Relaxed structures: Y5Ir3

In Y5Ir3, one Y atom in 20 (10-fold site) was replaced by Sc, Zr or La. All runs used one cell of 32 atoms, in which the atoms and the lattice relaxed.

Y5Ir3 (P4/ncc), relaxed in r2SCAN (VASP):
{"group": "P4/ncc", "origin": 2, "cell": {"a": 10.883, "c": 6.393}, "sites": [["Ir", "4c", 0.25, 0.25, 0.3673], ["Ir", "8f", 0.0967, 0.5967, 0.25], ["Y", "4b", 0.25, 0.75, 0], ["Y", "16g", 0.042, 0.1616, 0.6146]]}

Y5Ir3 (P4/ncc), relaxed in PBE (VASP):
{"group": "P4/ncc", "origin": 2, "cell": {"a": 10.915, "c": 6.389}, "sites": [["Ir", "4c", 0.25, 0.25, 0.3723], ["Ir", "8f", 0.0966, 0.5966, 0.25], ["Y", "4b", 0.25, 0.75, 0], ["Y", "16g", 0.0418, 0.1618, 0.6185]]}

Sc substituting for Y (10-fold site) in Y5Ir3 (P4/ncc), 1 in 20, relaxed in r2SCAN (VASP):
{"group": "P-4", "cell": {"a": 10.854, "c": 6.362}, "sites": [["Ir", "2g", 0, 0.5, 0.1323], ["Ir", "2g", 0, 0.5, 0.631], ["Ir", "4h", 0.1532, 0.1548, 0.751], ["Ir", "4h", 0.3493, 0.3517, 0.2567], ["Sc", "1d", 0.5, 0.5, 0.5], ["Y", "1a", 0, 0, 0], ["Y", "1b", 0, 0, 0.5], ["Y", "1c", 0.5, 0.5, 0], ["Y", "4h", 0.0876, 0.2923, 0.3842], ["Y", "4h", 0.0887, 0.7075, 0.8837], ["Y", "4h", 0.2091, 0.4121, 0.8849], ["Y", "4h", 0.2121, 0.5868, 0.3844]]}

Sc substituting for Y (10-fold site) in Y5Ir3 (P4/ncc), 1 in 20, relaxed in PBE (VASP):
{"group": "P-4", "cell": {"a": 10.889, "c": 6.356}, "sites": [["Ir", "2g", 0, 0.5, 0.1271], ["Ir", "2g", 0, 0.5, 0.6261], ["Ir", "4h", 0.1534, 0.1549, 0.751], ["Ir", "4h", 0.3491, 0.3516, 0.2569], ["Sc", "1d", 0.5, 0.5, 0.5], ["Y", "1a", 0, 0, 0], ["Y", "1b", 0, 0, 0.5], ["Y", "1c", 0.5, 0.5, 0], ["Y", "4h", 0.0874, 0.2922, 0.3803], ["Y", "4h", 0.0886, 0.7077, 0.8798], ["Y", "4h", 0.2092, 0.4123, 0.881], ["Y", "4h", 0.212, 0.5866, 0.3805]]}

Zr substituting for Y (10-fold site) in Y5Ir3 (P4/ncc), 1 in 20, relaxed in r2SCAN (VASP):
{"group": "P-4", "cell": {"a": 10.869, "c": 6.361}, "sites": [["Ir", "2g", 0, 0.5, 0.1308], ["Ir", "2g", 0, 0.5, 0.6311], ["Ir", "4h", 0.1529, 0.1553, 0.7525], ["Ir", "4h", 0.35, 0.3554, 0.262], ["Y", "1a", 0, 0, 0], ["Y", "1b", 0, 0, 0.5], ["Y", "1c", 0.5, 0.5, 0], ["Y", "4h", 0.0877, 0.7076, 0.8826], ["Y", "4h", 0.0885, 0.2924, 0.3838], ["Y", "4h", 0.2095, 0.413, 0.8828], ["Y", "4h", 0.21, 0.5882, 0.3837], ["Zr", "1d", 0.5, 0.5, 0.5]]}

Zr substituting for Y (10-fold site) in Y5Ir3 (P4/ncc), 1 in 20, relaxed in PBE (VASP):
{"group": "P-4", "cell": {"a": 10.903, "c": 6.356}, "sites": [["Ir", "2g", 0, 0.5, 0.1255], ["Ir", "2g", 0, 0.5, 0.6261], ["Ir", "4h", 0.1529, 0.1554, 0.7524], ["Ir", "4h", 0.3497, 0.3551, 0.262], ["Y", "1a", 0, 0, 0], ["Y", "1b", 0, 0, 0.5], ["Y", "1c", 0.5, 0.5, 0], ["Y", "4h", 0.0878, 0.7077, 0.8785], ["Y", "4h", 0.0881, 0.2924, 0.3798], ["Y", "4h", 0.2095, 0.4131, 0.8787], ["Y", "4h", 0.2102, 0.5879, 0.3796], ["Zr", "1d", 0.5, 0.5, 0.5]]}

La substituting for Y (10-fold site) in Y5Ir3 (P4/ncc), 1 in 20, relaxed in r2SCAN (VASP):
{"group": "P-4", "cell": {"a": 10.907, "c": 6.409}, "sites": [["Ir", "2g", 0, 0.5, 0.1317], ["Ir", "2g", 0, 0.5, 0.6348], ["Ir", "4h", 0.1524, 0.8467, 0.2509], ["Ir", "4h", 0.3448, 0.6552, 0.7514], ["La", "1d", 0.5, 0.5, 0.5], ["Y", "1a", 0, 0, 0], ["Y", "1b", 0, 0, 0.5], ["Y", "1c", 0.5, 0.5, 0], ["Y", "4h", 0.0884, 0.2919, 0.3865], ["Y", "4h", 0.0901, 0.7083, 0.8861], ["Y", "4h", 0.2049, 0.5891, 0.3857], ["Y", "4h", 0.2065, 0.4096, 0.8868]]}

La substituting for Y (10-fold site) in Y5Ir3 (P4/ncc), 1 in 20, relaxed in PBE (VASP):
{"group": "P-4", "cell": {"a": 10.941, "c": 6.406}, "sites": [["Ir", "2g", 0, 0.5, 0.1266], ["Ir", "2g", 0, 0.5, 0.6292], ["Ir", "4h", 0.1525, 0.8466, 0.2508], ["Ir", "4h", 0.3442, 0.6554, 0.7519], ["La", "1d", 0.5, 0.5, 0.5], ["Y", "1a", 0, 0, 0], ["Y", "1b", 0, 0, 0.5], ["Y", "1c", 0.5, 0.5, 0], ["Y", "4h", 0.0883, 0.2918, 0.3823], ["Y", "4h", 0.0894, 0.7085, 0.882], ["Y", "4h", 0.205, 0.5892, 0.3814], ["Y", "4h", 0.2069, 0.4102, 0.8825]]}
